Relaxed structures: Li3SeH

In Li3SeH, every Li atom was replaced by Na or K. Each began in the structure of Li3SeH, and the atoms and the lattice relaxed within its symmetry.

Li3SeH (Pm-3m), relaxed in LDA (GPAW):
{"group": "Pm-3m", "cell": {"a": 3.861}, "sites": [["H", "1b", 0.5, 0.5, 0.5], ["Li", "3c", 0, 0.5, 0.5], ["Se", "1a", 0, 0, 0]]}

Li3SeH (Pm-3m), relaxed in rSCAN (GPAW):
{"group": "Pm-3m", "cell": {"a": 3.947}, "sites": [["H", "1b", 0.5, 0.5, 0.5], ["Li", "3c", 0, 0.5, 0.5], ["Se", "1a", 0, 0, 0]]}

Li3SeH (Pm-3m), relaxed in mBEEF (VASP):
{"group": "Pm-3m", "cell": {"a": 3.896}, "sites": [["H", "1b", 0.5, 0.5, 0.5], ["Li", "3c", 0, 0.5, 0.5], ["Se", "1a", 0, 0, 0]]}

Li3SeH (Pm-3m), relaxed in r2SCANh (VASP):
{"group": "Pm-3m", "cell": {"a": 3.925}, "sites": [["H", "1b", 0.5, 0.5, 0.5], ["Li", "3c", 0, 0.5, 0.5], ["Se", "1a", 0, 0, 0]]}

Li3SeH (Pm-3m), relaxed in WC (SIESTA):
{"group": "Pm-3m", "cell": {"a": 3.941}, "sites": [["H", "1b", 0.5, 0.5, 0.5], ["Li", "3c", 0, 0.5, 0.5], ["Se", "1a", 0, 0, 0]]}

Na3SeH (Pm-3m), relaxed in HSE06 (VASP):
{"group": "Pm-3m", "cell": {"a": 4.513}, "sites": [["H", "1b", 0.5, 0.5, 0.5], ["Na", "3c", 0, 0.5, 0.5], ["Se", "1a", 0, 0, 0]]}

Na3SeH (Pm-3m), relaxed in PBEsol (Quantum ESPRESSO):
{"group": "Pm-3m", "cell": {"a": 4.488}, "sites": [["H", "1b", 0.5, 0.5, 0.5], ["Na", "3c", 0, 0.5, 0.5], ["Se", "1a", 0, 0, 0]]}

Na3SeH (Pm-3m), relaxed in LDA (GPAW):
{"group": "Pm-3m", "cell": {"a": 4.407}, "sites": [["H", "1b", 0.5, 0.5, 0.5], ["Na", "3c", 0, 0.5, 0.5], ["Se", "1a", 0, 0, 0]]}

Na3SeH (Pm-3m), relaxed in rSCAN (GPAW):
{"group": "Pm-3m", "cell": {"a": 4.499}, "sites": [["H", "1b", 0.5, 0.5, 0.5], ["Na", "3c", 0, 0.5, 0.5], ["Se", "1a", 0, 0, 0]]}

Na3SeH (Pm-3m), relaxed in mBEEF (VASP):
{"group": "Pm-3m", "cell": {"a": 4.46}, "sites": [["H", "1b", 0.5, 0.5, 0.5], ["Na", "3c", 0, 0.5, 0.5], ["Se", "1a", 0, 0, 0]]}

Na3SeH (Pm-3m), relaxed in r2SCANh (VASP):
{"group": "Pm-3m", "cell": {"a": 4.486}, "sites": [["H", "1b", 0.5, 0.5, 0.5], ["Na", "3c", 0, 0.5, 0.5], ["Se", "1a", 0, 0, 0]]}

Na3SeH (Pm-3m), relaxed in WC (SIESTA):
{"group": "Pm-3m", "cell": {"a": 4.512}, "sites": [["H", "1b", 0.5, 0.5, 0.5], ["Na", "3c", 0, 0.5, 0.5], ["Se", "1a", 0, 0, 0]]}

K3SeH (Pm-3m), unstable to distortion according to a learned potential, relaxed in HSE06 (VASP):
{"group": "Pm-3m", "cell": {"a": 5.169}, "sites": [["H", "1b", 0.5, 0.5, 0.5], ["K", "3c", 0, 0.5, 0.5], ["Se", "1a", 0, 0, 0]]}

K3SeH (Pm-3m), unstable to distortion according to a learned potential, relaxed in PBEsol (Quantum ESPRESSO):
{"group": "Pm-3m", "cell": {"a": 5.095}, "sites": [["H", "1b", 0.5, 0.5, 0.5], ["K", "3c", 0, 0.5, 0.5], ["Se", "1a", 0, 0, 0]]}

K3SeH (Pm-3m), unstable to distortion according to a learned potential, relaxed in r2SCAN (VASP):
{"group": "Pm-3m", "cell": {"a": 5.139}, "sites": [["H", "1b", 0.5, 0.5, 0.5], ["K", "3c", 0, 0.5, 0.5], ["Se", "1a", 0, 0, 0]]}

K3SeH (Pm-3m), unstable to distortion according to a learned potential, relaxed in LDA (GPAW):
{"group": "Pm-3m", "cell": {"a": 4.959}, "sites": [["H", "1b", 0.5, 0.5, 0.5], ["K", "3c", 0, 0.5, 0.5], ["Se", "1a", 0, 0, 0]]}

K3SeH (Pm-3m), unstable to distortion according to a learned potential, relaxed in rSCAN (GPAW):
{"group": "Pm-3m", "cell": {"a": 5.123}, "sites": [["H", "1b", 0.5, 0.5, 0.5], ["K", "3c", 0, 0.5, 0.5], ["Se", "1a", 0, 0, 0]]}

K3SeH (Pm-3m), unstable to distortion according to a learned potential, relaxed in mBEEF (VASP):
{"group": "Pm-3m", "cell": {"a": 5.196}, "sites": [["H", "1b", 0.5, 0.5, 0.5], ["K", "3c", 0, 0.5, 0.5], ["Se", "1a", 0, 0, 0]]}

K3SeH (Pm-3m), unstable to distortion according to a learned potential, relaxed in r2SCANh (VASP):
{"group": "Pm-3m", "cell": {"a": 5.139}, "sites": [["H", "1b", 0.5, 0.5, 0.5], ["K", "3c", 0, 0.5, 0.5], ["Se", "1a", 0, 0, 0]]}

K3SeH (Pm-3m), unstable to distortion according to a learned potential, relaxed in WC (SIESTA):
{"group": "Pm-3m", "cell": {"a": 5.091}, "sites": [["H", "1b", 0.5, 0.5, 0.5], ["K", "3c", 0, 0.5, 0.5], ["Se", "1a", 0, 0, 0]]}
